Relaxed structures from a DFT study of interstitial Al in ZrO2 (Pca21)

They can include metastable forms and reference structures, such as a clean host or a free molecule. Learned potentials proposed many of the starting structures, and made any amorphous part.

A periodic cell (AlO64Zr32, charge +3), relaxed in r2SCAN:
97
Lattice="10.5722 0 0 5.2861 -10.1442 0 5.2861 0 -10.1948" pbc="T T T"
Zr 16.487 -8.932 -10.159
Zr 18.707 -6.175 -10.186
Zr 8.041 -1.353 -10.155
Zr 13.474 -1.238 -10.174
Zr 10.719 -8.921 -10.122
Al 13.824 -8.737 -9.988
O 12.528 -9.814 -9.131
O 14.962 -9.855 -8.999
O 11.991 -5.207 -8.894
O 17.301 -5.165 -8.898
O 14.646 -4.921 -8.915
O 9.365 -4.833 -8.897
O 12.276 -0.094 -8.863
O 20.178 -10.068 -8.84
O 13.883 -7.413 -8.626
O 6.158 -2.652 -8.585
O 8.701 -7.286 -8.46
O 16.738 -7.847 -8.386
O 11.34 -2.8 -8.426
O 14.002 -2.284 -8.378
O 8.689 -2.147 -8.378
O 11.282 -7.897 -8.255
Zr 15.711 -6.262 -7.675
Zr 10.459 -1.146 -7.668
Zr 10.381 -6.242 -7.622
Zr 7.79 -3.859 -7.638
Zr 13.027 -3.874 -7.599
Zr 18.46 -8.881 -7.51
Zr 5.108 -1.301 -7.502
Zr 13.069 -8.75 -7.283
O 14.404 -10.037 -6.371
O 6.457 -5.28 -6.368
O 14.431 -4.921 -6.363
O 11.752 -0.165 -6.354
O 6.471 -0.115 -6.429
O 9.099 -10.033 -6.272
O 11.756 -5.267 -6.336
O 9.088 -4.9 -6.34
O 14.877 -7.456 -6.111
O 9.717 -7.356 -5.887
O 7.091 -2.834 -5.923
O 9.81 -2.245 -5.891
O 17.679 -7.924 -5.795
O 12.452 -2.895 -5.83
O 4.49 -2.262 -5.793
O 12.346 -7.894 -5.618
Zr 15.959 -8.974 -5.122
Zr 8.061 -6.257 -5.061
Zr 5.424 -3.932 -5.07
Zr 10.669 -3.891 -5.077
Zr 8.066 -1.232 -5.117
Zr 10.629 -8.989 -5.037
Zr 13.352 -6.195 -5.049
Zr 13.301 -1.238 -5.04
O 6.661 -0.225 -3.857
O 14.603 -9.976 -3.832
O 11.944 -5.307 -3.786
O 6.685 -5.242 -3.807
O 9.336 -4.935 -3.8
O 14.604 -4.902 -3.816
O 11.922 -0.204 -3.833
O 9.287 -9.983 -3.744
O 5.972 -7.938 -3.321
O 8.631 -7.301 -3.272
O 13.965 -7.294 -3.342
O 5.983 -2.866 -3.276
O 11.276 -2.874 -3.314
O 3.339 -2.213 -3.254
O 8.637 -2.222 -3.347
O 11.235 -8.03 -3.189
Zr 7.689 -8.999 -2.631
Zr 13.083 -9.003 -2.625
Zr 7.763 -3.864 -2.565
Zr 13.013 -3.913 -2.576
Zr 5.112 -6.266 -2.528
Zr 10.401 -6.32 -2.529
Zr 5.104 -1.2 -2.524
Zr 10.399 -1.176 -2.541
O 6.5 -5.222 -1.271
O 3.861 -4.852 -1.273
O 9.174 -4.903 -1.284
O 1.13 -0.156 -1.257
O 6.567 -0.238 -1.274
O 8.976 -9.915 -1.175
O 14.415 -9.942 -1.237
O 11.766 -5.304 -1.242
O 12.65 -7.863 -0.849
O 12.467 -2.921 -0.819
O 9.85 -2.244 -0.797
O 7.261 -7.878 -0.743
O 4.649 -7.207 -0.709
O 7.236 -2.892 -0.731
O 4.549 -2.16 -0.721
O 9.804 -7.465 -0.603
Zr 8.034 -6.038 -0.027
Zr 10.746 -3.896 -0.023
Zr 5.448 -3.841 -0.003

A periodic cell (AlO64Zr32, charge +1), relaxed in r2SCAN:
97
Lattice="10.5722 0 0 5.2861 -10.1442 0 5.2861 0 -10.1948" pbc="T T T"
Zr 13.377 -6.282 -10.184
O 9.311 -4.842 -8.977
O 11.906 -0.249 -8.959
O 6.673 -0.15 -8.969
O 14.598 -9.972 -8.95
O 19.948 -9.753 -8.867
O 17.277 -5.301 -8.922
O 12.039 -5.152 -8.948
O 14.641 -4.856 -8.926
O 11.244 -7.72 -8.564
O 16.473 -7.946 -8.43
O 13.87 -7.255 -8.362
O 6.006 -2.887 -8.377
O 11.263 -2.906 -8.354
O 8.603 -2.188 -8.367
O 13.935 -2.082 -8.363
O 8.688 -7.349 -8.234
Zr 17.997 -8.999 -7.673
Zr 15.641 -6.229 -7.65
Zr 10.484 -5.934 -7.7
Zr 7.725 -3.886 -7.652
Zr 13.109 -3.801 -7.654
Zr 10.341 -1.206 -7.677
Zr 12.944 -8.986 -7.565
Zr 5.201 -1.138 -7.618
Al 10.015 -8.542 -7.548
O 14.459 -9.96 -6.365
O 9.094 -9.861 -6.421
O 6.512 -5.295 -6.395
O 11.846 -5.216 -6.366
O 9.192 -4.876 -6.396
O 14.451 -4.865 -6.38
O 11.744 -0.211 -6.382
O 6.674 -0.492 -6.244
O 9.954 -7.349 -6.064
O 12.579 -7.999 -5.761
O 17.727 -7.968 -5.835
O 15.159 -7.248 -5.822
O 7.281 -3.007 -5.761
O 12.53 -2.868 -5.818
O 4.595 -2.18 -5.827
O 9.89 -2.216 -5.827
Zr 8.118 -6.292 -5.173
Zr 10.881 -9.085 -5.104
Zr 15.966 -8.972 -5.076
Zr 13.409 -6.259 -5.095
Zr 5.474 -3.898 -5.111
Zr 10.768 -3.877 -5.069
Zr 8.164 -1.255 -5.064
Zr 13.397 -1.181 -5.117
O 9.39 -10.006 -3.858
O 6.741 -5.327 -3.854
O 9.374 -4.929 -3.854
O 12.012 -0.206 -3.859
O 14.656 -10.002 -3.79
O 12.02 -5.274 -3.82
O 14.662 -4.905 -3.834
O 6.763 -0.227 -3.767
O 8.697 -7.319 -3.414
O 11.328 -7.962 -3.272
O 13.955 -7.283 -3.288
O 6.009 -2.935 -3.259
O 11.304 -2.911 -3.263
O 3.365 -2.211 -3.293
O 5.993 -8.004 -3.243
O 8.683 -2.254 -3.23
Zr 7.811 -8.981 -2.636
Zr 5.143 -6.268 -2.575
Zr 10.426 -6.281 -2.573
Zr 7.787 -3.952 -2.58
Zr 13.087 -3.905 -2.557
Zr 5.148 -1.215 -2.572
Zr 13.064 -8.961 -2.531
Zr 10.43 -1.228 -2.548
O 9.15 -9.971 -1.314
O 14.467 -9.974 -1.257
O 6.515 -5.269 -1.282
O 11.819 -5.299 -1.276
O 3.88 -4.902 -1.29
O 9.163 -4.902 -1.282
O 1.267 -0.223 -1.329
O 6.511 -0.2 -1.276
O 7.234 -7.954 -0.813
O 4.539 -7.277 -0.767
O 9.838 -7.283 -0.773
O 12.499 -7.986 -0.682
O 1.95 -2.906 -0.728
O 7.237 -2.867 -0.739
O 4.578 -2.176 -0.732
O 9.887 -2.183 -0.69
Zr 5.502 -8.959 -0.174
Zr 10.665 -9.006 -0.068
Zr 5.468 -3.855 -0.06
Zr 13.367 -6.272 -0.028
Zr 10.759 -3.905 -0.018
Zr 2.793 -1.177 -0.017
Zr 8.101 -1.198 -0.02

A periodic cell (AlO64Zr32, charge -1), relaxed in r2SCAN:
97
Lattice="10.5722 0 0 5.2861 -10.1442 0 5.2861 0 -10.1948" pbc="T T T"
Zr 13.402 -6.277 -10.179
Zr 16.04 -3.894 -10.17
Zr 13.403 -1.158 -10.193
Zr 18.579 -6.348 -10.15
O 14.635 -9.941 -8.99
O 20.061 -9.835 -8.963
O 6.723 -0.164 -8.975
O 12.054 -5.175 -8.926
O 17.333 -5.181 -8.912
O 9.346 -4.857 -8.944
O 14.661 -4.898 -8.908
O 11.911 -0.171 -8.937
O 16.678 -7.665 -8.808
O 11.215 -7.763 -8.558
O 6.02 -2.865 -8.356
O 8.631 -2.183 -8.393
O 13.938 -2.109 -8.371
O 8.667 -7.355 -8.265
O 13.893 -7.293 -8.345
O 11.283 -2.891 -8.349
Zr 10.492 -5.98 -7.688
Zr 10.356 -1.159 -7.681
Zr 12.927 -9.01 -7.579
Al 9.889 -8.592 -7.623
Zr 15.641 -6.351 -7.581
Zr 7.758 -3.871 -7.645
Zr 13.119 -3.818 -7.65
Zr 5.199 -1.134 -7.633
Zr 17.78 -8.874 -7.525
O 9.073 -9.886 -6.475
O 14.423 -10.016 -6.393
O 6.538 -5.339 -6.383
O 11.845 -5.247 -6.352
O 9.213 -4.884 -6.38
O 14.458 -4.852 -6.365
O 6.667 -0.503 -6.262
O 11.803 -0.364 -6.324
O 9.932 -7.381 -6.097
O 12.571 -8.011 -5.778
O 12.553 -2.926 -5.788
O 4.599 -2.185 -5.811
O 9.876 -2.246 -5.833
O 15.14 -7.166 -5.711
O 7.272 -3.03 -5.748
O 7.256 -7.984 -5.618
Zr 10.851 -9.091 -5.157
Zr 15.986 -8.966 -5.16
Zr 8.134 -6.249 -5.116
Zr 13.392 -6.249 -5.074
Zr 5.466 -3.924 -5.115
Zr 10.781 -3.873 -5.067
Zr 8.155 -1.272 -5.075
Zr 13.388 -1.182 -5.133
O 9.358 -9.993 -3.893
O 14.621 -10.019 -3.838
O 6.731 -5.314 -3.823
O 12.018 -5.263 -3.788
O 9.381 -4.914 -3.832
O 14.65 -4.884 -3.804
O 6.715 -0.253 -3.801
O 11.995 -0.206 -3.845
O 8.697 -7.278 -3.352
O 11.31 -7.953 -3.348
O 13.938 -7.274 -3.285
O 6 -2.934 -3.252
O 11.294 -2.902 -3.257
O 3.352 -2.205 -3.266
O 5.972 -7.997 -3.166
O 8.672 -2.254 -3.224
Zr 7.787 -8.961 -2.655
Zr 13.062 -8.985 -2.618
Zr 10.441 -6.288 -2.562
Zr 5.127 -1.21 -2.599
Zr 10.426 -1.201 -2.571
Zr 5.107 -6.276 -2.54
Zr 7.773 -3.935 -2.544
Zr 13.082 -3.903 -2.515
O 9.16 -9.968 -1.353
O 14.462 -9.964 -1.305
O 6.502 -5.263 -1.255
O 9.15 -4.891 -1.263
O 1.276 -0.227 -1.334
O 6.531 -0.226 -1.296
O 11.78 -5.285 -1.239
O 3.837 -4.918 -1.245
O 12.511 -7.973 -0.877
O 7.259 -7.957 -0.781
O 9.821 -7.293 -0.818
O 4.531 -7.267 -0.732
O 1.944 -2.884 -0.718
O 7.247 -2.862 -0.707
O 4.589 -2.186 -0.744
O 9.885 -2.166 -0.691
Zr 5.506 -8.957 -0.203
Zr 10.715 -8.99 -0.12
Zr 5.463 -3.857 -0.027
Zr 2.816 -1.16 -0.036

A periodic cell (AlO64Zr32, atomic moments summing to 0.7 μB), relaxed in r2SCAN:
97
Lattice="10.5722 0 0 5.2861 -10.1442 0 5.2861 0 -10.1948" pbc="T T T"
Zr 13.377 -6.277 -10.189
Zr 18.642 -6.296 -10.193
Zr 13.392 -1.167 -10.192
O 14.61 -9.948 -8.953
O 9.325 -4.838 -8.965
O 6.705 -0.147 -8.966
O 20.009 -9.811 -8.918
O 12.038 -5.158 -8.942
O 17.292 -5.244 -8.924
O 14.642 -4.847 -8.93
O 11.908 -0.216 -8.934
O 16.499 -7.821 -8.565
O 11.217 -7.744 -8.561
O 13.853 -7.245 -8.373
O 6.019 -2.87 -8.379
O 8.623 -2.18 -8.373
O 13.938 -2.093 -8.36
O 8.661 -7.347 -8.282
O 11.275 -2.893 -8.345
Zr 15.642 -6.219 -7.664
Zr 10.48 -5.959 -7.699
Zr 7.743 -3.87 -7.653
Zr 13.103 -3.799 -7.65
Zr 10.357 -1.17 -7.664
Zr 12.941 -8.98 -7.574
Al 9.93 -8.569 -7.593
Zr 5.206 -1.129 -7.623
Zr 17.887 -8.961 -7.541
O 14.446 -9.984 -6.372
O 9.094 -9.893 -6.428
O 6.518 -5.305 -6.392
O 11.842 -5.241 -6.365
O 9.198 -4.881 -6.393
O 14.455 -4.86 -6.378
O 11.79 -0.355 -6.29
O 6.673 -0.495 -6.245
O 9.923 -7.37 -6.093
O 15.144 -7.255 -5.862
O 12.562 -7.998 -5.774
O 7.276 -3.014 -5.761
O 12.552 -2.92 -5.788
O 4.602 -2.192 -5.823
O 9.878 -2.242 -5.826
O 7.172 -7.962 -5.736
Zr 10.864 -9.089 -5.14
Zr 15.983 -8.991 -5.109
Zr 8.124 -6.263 -5.149
Zr 13.417 -6.265 -5.106
Zr 5.471 -3.903 -5.108
Zr 10.778 -3.88 -5.071
Zr 8.163 -1.263 -5.067
Zr 13.4 -1.193 -5.111
O 9.381 -10.002 -3.863
O 14.646 -10.015 -3.808
O 6.743 -5.318 -3.839
O 12.029 -5.28 -3.815
O 9.378 -4.928 -3.849
O 14.665 -4.912 -3.828
O 6.745 -0.236 -3.777
O 12.013 -0.212 -3.823
O 8.699 -7.308 -3.4
O 11.323 -7.959 -3.307
O 13.965 -7.299 -3.317
O 6.008 -2.93 -3.255
O 11.301 -2.917 -3.255
O 3.372 -2.218 -3.273
O 5.987 -8.003 -3.224
O 8.682 -2.256 -3.228
Zr 7.806 -8.974 -2.636
Zr 13.059 -8.969 -2.563
Zr 5.138 -6.276 -2.562
Zr 10.437 -6.286 -2.572
Zr 7.783 -3.938 -2.562
Zr 5.144 -1.207 -2.572
Zr 10.433 -1.22 -2.555
Zr 13.089 -3.912 -2.546
O 9.155 -9.966 -1.319
O 14.463 -9.968 -1.279
O 6.508 -5.259 -1.272
O 11.807 -5.289 -1.269
O 3.867 -4.911 -1.275
O 9.161 -4.893 -1.28
O 1.27 -0.227 -1.318
O 6.52 -0.203 -1.273
O 12.498 -7.967 -0.763
O 7.237 -7.949 -0.808
O 4.538 -7.276 -0.767
O 9.826 -7.282 -0.797
O 1.954 -2.895 -0.728
O 7.245 -2.859 -0.721
O 4.587 -2.175 -0.73
O 9.885 -2.169 -0.691
Zr 5.5 -8.966 -0.182
Zr 10.685 -8.986 -0.069
Zr 10.765 -3.888 -0.016
Zr 5.47 -3.846 -0.041
Zr 2.808 -1.167 -0.016

A periodic cell (AlO64Zr32, charge +2, atomic moments summing to 0.6 μB), relaxed in r2SCAN:
97
Lattice="10.5722 0 0 5.2861 -10.1442 0 5.2861 0 -10.1948" pbc="T T T"
O 9.318 -4.858 -8.97
O 11.902 -0.258 -8.956
O 14.607 -9.963 -8.935
O 17.279 -5.306 -8.925
O 12.032 -5.19 -8.948
O 14.638 -4.852 -8.934
O 6.691 -0.138 -8.932
O 19.988 -9.781 -8.844
O 11.248 -7.802 -8.459
O 16.457 -7.941 -8.441
O 13.881 -7.246 -8.378
O 6.001 -2.908 -8.394
O 11.259 -2.925 -8.354
O 8.6 -2.191 -8.368
O 13.926 -2.093 -8.361
O 8.667 -7.362 -8.242
Zr 17.948 -8.996 -7.667
Zr 15.651 -6.209 -7.653
Zr 10.496 -5.947 -7.686
Zr 7.742 -3.906 -7.659
Zr 13.098 -3.817 -7.653
Zr 10.344 -1.233 -7.669
Zr 13.051 -8.969 -7.599
Zr 5.193 -1.227 -7.64
Al 9.921 -8.528 -7.533
O 14.445 -9.966 -6.361
O 9.131 -9.831 -6.435
O 6.513 -5.279 -6.392
O 11.843 -5.205 -6.363
O 9.188 -4.88 -6.394
O 14.452 -4.865 -6.38
O 11.736 -0.205 -6.373
O 6.605 -0.371 -6.296
O 9.952 -7.349 -6.06
O 12.572 -7.984 -5.793
O 17.719 -7.96 -5.837
O 15.153 -7.258 -5.842
O 7.247 -2.953 -5.81
O 12.525 -2.853 -5.822
O 4.592 -2.175 -5.844
O 9.872 -2.212 -5.824
Zr 8.11 -6.286 -5.162
Zr 15.966 -8.961 -5.053
Zr 13.408 -6.263 -5.094
Zr 5.469 -3.899 -5.108
Zr 10.766 -3.862 -5.064
Zr 8.125 -1.236 -5.085
Zr 13.401 -1.173 -5.117
Zr 10.862 -9.037 -5.048
O 6.742 -5.315 -3.857
O 9.37 -4.925 -3.858
O 9.391 -10.008 -3.848
O 14.653 -9.999 -3.789
O 12.022 -5.272 -3.823
O 14.668 -4.909 -3.832
O 6.76 -0.216 -3.78
O 12.018 -0.202 -3.849
O 8.71 -7.33 -3.423
O 11.342 -7.959 -3.263
O 13.967 -7.292 -3.291
O 6.015 -2.926 -3.275
O 11.302 -2.913 -3.254
O 3.37 -2.216 -3.311
O 8.678 -2.242 -3.257
O 6.006 -7.995 -3.238
Zr 7.811 -8.979 -2.617
Zr 5.146 -6.266 -2.566
Zr 10.432 -6.266 -2.579
Zr 7.79 -3.936 -2.588
Zr 13.094 -3.908 -2.56
Zr 5.147 -1.224 -2.567
Zr 13.084 -8.968 -2.524
Zr 10.428 -1.225 -2.549
O 9.152 -9.978 -1.305
O 6.529 -5.268 -1.288
O 11.829 -5.308 -1.281
O 3.887 -4.907 -1.288
O 9.177 -4.896 -1.297
O 1.265 -0.226 -1.312
O 6.518 -0.207 -1.282
O 14.472 -9.975 -1.246
O 7.237 -7.957 -0.784
O 9.839 -7.284 -0.789
O 12.507 -7.997 -0.677
O 4.558 -7.277 -0.743
O 1.951 -2.91 -0.728
O 7.234 -2.871 -0.742
O 4.576 -2.186 -0.732
O 9.882 -2.189 -0.693
Zr 5.507 -8.971 -0.151
Zr 10.671 -9.004 -0.084
Zr 5.466 -3.869 -0.061
Zr 8.105 -6.264 -0.015
Zr 13.373 -6.282 -0.026
Zr 10.762 -3.918 -0.042
Zr 2.792 -1.186 -0.014
Zr 8.098 -1.205 -0.023

A periodic cell (AlO64Zr32, charge +2, atomic moments summing to 0.7 μB), relaxed in r2SCAN:
97
Lattice="10.5722 0 0 5.2861 -10.1442 0 5.2861 0 -10.1948" pbc="T T T"
Zr 16.079 -9.061 -10.18
Zr 16.084 -3.858 -10.174
Zr 10.668 -3.807 -10.163
Zr 13.359 -1.258 -10.171
Zr 8.098 -1.184 -10.187
Al 11.408 -6.649 -10.129
Zr 18.61 -6.284 -10.146
Zr 13.976 -6.307 -10.02
O 12.042 -5.4 -8.978
O 14.635 -9.98 -8.898
O 19.898 -10.01 -8.88
O 17.334 -5.228 -8.88
O 9.434 -4.982 -8.901
O 6.675 -0.179 -8.905
O 11.991 -0.249 -8.89
O 14.695 -4.755 -8.789
O 11.22 -7.809 -8.62
O 16.588 -7.986 -8.396
O 11.276 -2.927 -8.357
O 8.685 -2.235 -8.407
O 8.609 -7.279 -8.296
O 6.037 -2.849 -8.345
O 13.904 -2.201 -8.321
O 13.976 -7.295 -8.206
Zr 13.048 -8.99 -7.631
Zr 18.307 -8.97 -7.614
Zr 15.749 -6.275 -7.589
Zr 7.781 -3.874 -7.61
Zr 13.048 -3.918 -7.638
Zr 5.094 -1.232 -7.583
Zr 10.414 -1.196 -7.616
Zr 10.348 -6.285 -7.469
O 14.405 -9.949 -6.357
O 11.771 -5.231 -6.361
O 6.498 -0.181 -6.364
O 9.127 -9.957 -6.334
O 6.509 -5.23 -6.32
O 9.129 -4.886 -6.33
O 14.414 -4.894 -6.328
O 11.762 -0.185 -6.334
O 12.398 -7.899 -5.943
O 7.17 -7.936 -5.814
O 9.806 -7.279 -5.751
O 7.199 -2.864 -5.815
O 12.489 -2.872 -5.82
O 4.569 -2.176 -5.77
O 9.836 -2.187 -5.81
O 15.143 -7.248 -5.713
Zr 10.715 -9 -5.076
Zr 16.009 -8.964 -5.053
Zr 8.041 -6.251 -5.056
Zr 13.349 -6.268 -5.119
Zr 5.431 -3.875 -5.072
Zr 10.724 -3.867 -5.078
Zr 8.072 -1.189 -5.08
Zr 13.339 -1.185 -5.071
O 14.616 -9.983 -3.8
O 9.324 -9.94 -3.79
O 6.668 -5.269 -3.771
O 11.982 -5.266 -3.823
O 9.325 -4.877 -3.806
O 14.588 -4.858 -3.821
O 6.679 -0.208 -3.818
O 11.986 -0.174 -3.786
O 11.317 -7.96 -3.324
O 13.898 -7.281 -3.268
O 8.626 -7.246 -3.257
O 11.275 -2.896 -3.259
O 3.338 -2.196 -3.255
O 5.992 -7.965 -3.212
O 5.997 -2.906 -3.229
O 8.623 -2.228 -3.238
Zr 5.05 -6.237 -2.661
Zr 10.447 -6.251 -2.61
Zr 5.095 -1.191 -2.571
Zr 10.4 -1.216 -2.562
Zr 13.035 -8.987 -2.546
Zr 7.79 -8.929 -2.519
Zr 7.761 -3.915 -2.505
Zr 13.05 -3.91 -2.534
O 14.426 -10.002 -1.262
O 6.52 -0.258 -1.266
O 1.243 -0.219 -1.27
O 9.141 -9.979 -1.25
O 6.334 -5.341 -1.215
O 11.794 -5.298 -1.248
O 3.805 -4.942 -1.249
O 9.241 -4.873 -1.24
O 9.989 -7.433 -0.9
O 12.584 -8.023 -0.7
O 4.649 -7.301 -0.667
O 7.226 -2.972 -0.672
O 1.953 -2.889 -0.711
O 4.565 -2.178 -0.74
O 9.886 -2.165 -0.674
O 7.257 -7.871 -0.605
Zr 5.371 -9.234 -0.003

A periodic cell (AlO128Zr64, charge +3), relaxed in r2SCAN:
193
Lattice="0 10.1442 10.1948 0 10.1442 -10.1948 -10.5722 10.1442 0" pbc="T T T"
O -1.07 10.24 -8.861
O -3.855 15.037 -8.91
O -6.485 15.433 -8.901
O -1.928 12.985 -8.41
O -7.161 18.137 -8.358
Zr -2.798 11.338 -7.607
Zr -5.438 14.029 -7.642
Zr -8.056 16.399 -7.635
Zr -0.211 8.859 -7.517
O -4.074 15.034 -6.356
O -6.722 15.401 -6.355
O -9.379 20.166 -6.441
O -6.713 20.39 -6.36
O -1.474 10.289 -6.316
O -8.711 17.448 -5.9
O -6 18.06 -5.856
O -0.758 7.899 -5.796
O -3.378 12.325 -5.81
O -5.998 13.021 -5.813
O -0.765 13.004 -5.831
O -3.361 17.413 -5.834
O -8.745 22.533 -5.633
Zr -2.539 8.925 -5.064
Zr -5.137 11.32 -5.089
Zr -7.755 14.014 -5.09
Zr -2.497 14.036 -5.092
Zr -10.408 16.348 -5.071
Zr -5.129 16.394 -5.09
Zr -7.763 19.057 -5.097
Zr -10.495 21.469 -5.065
O -9.161 20.081 -3.856
O -1.213 5.245 -3.804
O -3.884 9.942 -3.809
O -6.523 10.322 -3.774
O -1.238 10.292 -3.805
O -9.142 15.022 -3.812
O -3.877 15 -3.793
O -6.495 15.373 -3.811
O -1.235 15.387 -3.807
O -3.87 20.098 -3.812
O -6.507 20.464 -3.826
O -9.161 25.153 -3.806
O -1.925 7.941 -3.253
O -7.204 13.004 -3.257
O -1.907 12.993 -3.31
O -9.835 17.404 -3.294
O -4.571 17.398 -3.272
O -7.199 18.078 -3.31
O -1.943 18.084 -3.275
O -7.191 23.157 -3.306
O -4.564 12.305 -3.245
O -9.898 22.425 -3.206
Zr -0.133 8.956 -2.554
Zr -8.142 11.294 -2.644
Zr -2.752 11.298 -2.601
Zr -5.425 14 -2.558
Zr -8.079 16.414 -2.569
Zr -2.812 16.393 -2.552
Zr -8.085 21.459 -2.568
Zr -0.171 3.877 -2.544
Zr -2.796 6.251 -2.538
Zr -5.46 8.933 -2.533
Zr -0.157 14.009 -2.535
Zr -5.43 19.111 -2.545
O -1.418 5.256 -1.262
O -3.995 9.912 -1.274
O -1.386 10.338 -1.261
O -9.355 15.052 -1.275
O -6.66 15.391 -1.29
O -1.413 15.414 -1.265
O -9.322 20.081 -1.281
O -4.065 20.095 -1.255
O -6.696 20.473 -1.274
O -9.343 25.161 -1.265
O -6.867 10.378 -1.166
O -4.071 14.997 -1.243
O -3.221 12.4 -0.814
O -8.665 27.527 -0.814
O -0.677 2.891 -0.717
O -3.337 7.259 -0.723
O -0.665 7.947 -0.738
O -6.01 7.967 -0.721
O -8.609 12.409 -0.739
O -0.659 13.056 -0.695
O -8.604 17.378 -0.722
O -3.344 17.398 -0.722
O -5.986 18.087 -0.738
O -0.726 18.077 -0.746
O -8.6 22.476 -0.737
O -3.359 22.499 -0.75
O -5.985 23.177 -0.713
O -6.063 12.821 -0.606
Zr -2.48 3.888 0.002
Zr -5.097 6.246 0.001
Zr -2.395 8.918 0.006
Zr -4.706 11.335 0.029
Zr -2.418 14.088 0.018
Zr -7.808 14.253 -0.037
Zr -10.419 16.41 0.017
Zr -5.087 16.424 0
Zr -7.748 19.103 -0.005
Zr -2.457 19.09 0.016
Zr -10.368 21.475 -0.007
Zr -5.105 21.475 0.009
Zr -7.763 24.176 0.007
Zr -10.406 26.54 -0.03
Zr -7.792 8.777 0.055
Zr -10.441 11.354 0.066
Al -7.347 11.553 0.211
O -8.642 10.459 1.059
O -6.225 10.432 1.22
O -1.214 5.25 1.285
O -3.668 9.996 1.321
O -1.121 10.329 1.307
O -3.83 15.048 1.288
O -9.134 15.061 1.298
O -6.5 15.36 1.275
O -1.173 15.431 1.303
O -9.092 20.112 1.28
O -3.795 20.119 1.299
O -6.465 20.465 1.287
O -9.13 25.245 1.294
O -7.274 12.866 1.572
O -9.71 27.774 1.638
O -4.532 7.306 1.788
O -1.874 7.922 1.806
O -4.418 12.409 1.806
O -1.869 13.036 1.804
O -9.831 17.415 1.82
O -4.561 17.408 1.823
O -7.196 18.084 1.823
O -1.917 18.051 1.843
O -9.809 22.504 1.812
O -4.567 22.479 1.837
O -7.205 23.187 1.831
O -9.889 12.361 1.944
Zr -5.378 8.981 2.542
Zr -5.417 14.027 2.516
Zr -0.182 3.896 2.573
Zr -2.795 6.258 2.551
Zr -0.124 8.954 2.559
Zr -2.688 11.37 2.625
Zr -0.129 14.022 2.55
Zr -8.083 16.434 2.583
Zr -2.802 16.381 2.569
Zr -5.431 19.104 2.553
Zr -8.064 21.475 2.551
Zr -8.05 11.504 2.905
O -1.44 5.257 3.843
O -4.062 9.978 3.843
O -9.35 15.021 3.845
O -4.099 14.979 3.831
O -6.687 15.37 3.826
O -1.425 15.38 3.848
O -9.338 20.099 3.825
O -6.705 20.469 3.85
O -9.344 25.182 3.834
O -1.405 10.303 3.868
O -4.087 20.085 3.85
O -6.21 12.839 4.11
O -0.743 12.98 4.337
O -0.708 7.939 4.377
O -3.396 12.355 4.392
O -8.639 17.391 4.385
O -3.369 17.37 4.38
O -6.005 18.076 4.363
O -8.644 22.47 4.391
Zr -2.477 8.932 5.121
Zr -5.124 11.31 5.104
Zr -2.482 14.028 5.123
Zr -7.761 14.1 5.142
Zr -10.437 16.396 5.112
Zr -5.124 16.395 5.095
Zr -7.76 19.087 5.09
Zr -10.416 21.452 5.092
O -1.221 10.332 6.408
O -3.861 15.042 6.383
O -6.499 15.387 6.375
O -9.166 20.066 6.357
O -4.576 12.349 6.88
O -1.926 13.02 6.93
O -9.867 17.395 6.917
O -4.576 17.428 6.92
O -7.209 18.085 6.918
O -9.862 22.479 6.909
Zr -8.095 16.379 7.622
Zr -0.169 8.953 7.664
Zr -2.802 11.313 7.656
Zr -5.434 14.019 7.676
O -4.06 15.034 8.932
O -6.707 15.408 8.929
O -9.437 20.139 8.935
O -1.457 10.343 8.976
